Crystal record: TiTaO4 (P-4m2)

This crystal was built from ScTaO4 (P-4m2; itself made from HfO2 by substitution) by replacing Sc by Ti.

Structure relaxed by PBE in the program VASP. Relaxed separately: the machine-learned potential MACE-MPA-0.

Computing times, on virtual CPUs of a shared server
Method | k-points | One run
PBE (VASP) | 10×10×7 | 4 min on 1 CPU
MACE-MPA-0 | n/a | under 1 s on 1 CPU
One run is the wall time to compute the 6-atom cell from scratch, at fixed geometry with those k-points, plus any analysis of its bands, orbitals and charges, which differs between methods.

A machine-learned potential finds that this structure, once disturbed, distorts and gains at least 113 meV per atom. The density of states is a broadened average over interpolated bands, and can be 20% or more from the value at the Fermi level itself. PBE often misses the gap of magnetic compounds like this one. Bulk TiTaO4 was computed with parallel spins. At its relaxed geometry under PBE, the lower of two antiparallel starts ends within 15 meV per magnetic atom, so the true order is left open.

data_TiTaO4
_symmetry_space_group_name_H-M 'P-4m2'
_symmetry_Int_Tables_number 115
_cell_length_a 3.492
_cell_length_b 3.492
_cell_length_c 5.179
_cell_angle_alpha 90
_cell_angle_beta 90
_cell_angle_gamma 90
loop_
_atom_site_label
_atom_site_fract_x
_atom_site_fract_y
_atom_site_fract_z
O1 0.5 0 0.3132
O2 0 0.5 0.1752
Ti1 0.5 0.5 0.5
Ta1 0 0 0

At 0 K, MACE-MPA-0 finds it unstable, with imaginary vibration at the zone centre (down to 136i cm⁻¹).

Property | PBE | MACE-MPA-0
Formation energy (eV/atom) | −2.710 | −2.888
Spin moment per atom (μB) | 0.15 | n/a
Volume per atom (Å³) | 10.53 | 10.54
Density of states at E_F (states/eV per atom) | 0.71 | n/a

It has no band gap in PBE, and the states at the Fermi level are mainly Ti d and Ta d.

A sample of this composition has been made, with a cell that fits P42/mnm (quoted by Hiroi, 2015).